Tetragonal Ru2Fe2PdNi3 from first principles

The starting structure is that of NiFe (P4/mmm), with 1/2 of the Fe replaced by Ru and 1/4 of the Ni replaced by Pd in one ordered arrangement.

Structure relaxed by PBE in the program VASP. Relaxed separately: the machine-learned potential MACE-MPA-0.

Computing times, on virtual CPUs of a shared server
Method | k-points | One run
PBE (VASP) | 13×13×2 | 3.4 min on 4 CPUs
MACE-MPA-0 | n/a | under 1 s on 1 CPU
One run is the wall time to compute the 8-atom cell from scratch, at fixed geometry with those k-points, plus any analysis of its bands, orbitals and charges, which differs between methods.

The density of states is a broadened average over interpolated bands, and can be 20% or more from the value at the Fermi level itself. The spins were started parallel, and another order may lie lower.

Tetragonal, P4mm (No. 99), with a = 2.595 Å, c = 14.876 Å
Fe 1a (0, 0, 0.2460), 1a (0, 0, 0.7617)
Ni 1b (1/2, 1/2, 0.1283), 1b (1/2, 1/2, 0.3641), 1b (1/2, 1/2, 0.8789)
Ru 1a (0, 0, 0.0038), 1a (0, 0, 0.4878)
Pd 1b (1/2, 1/2, 0.6293)

Property | PBE | MACE-MPA-0
Formation energy (eV/atom) | 0.097 | 0.098
Bulk modulus (GPa) | n/a | 208
Density of states within 0.4 eV of E_F (states/eV per atom) | 1.26 | n/a

At 0 K, MACE-MPA-0 finds no imaginary vibration at the zone centre. In PBE it is unstable against its elements.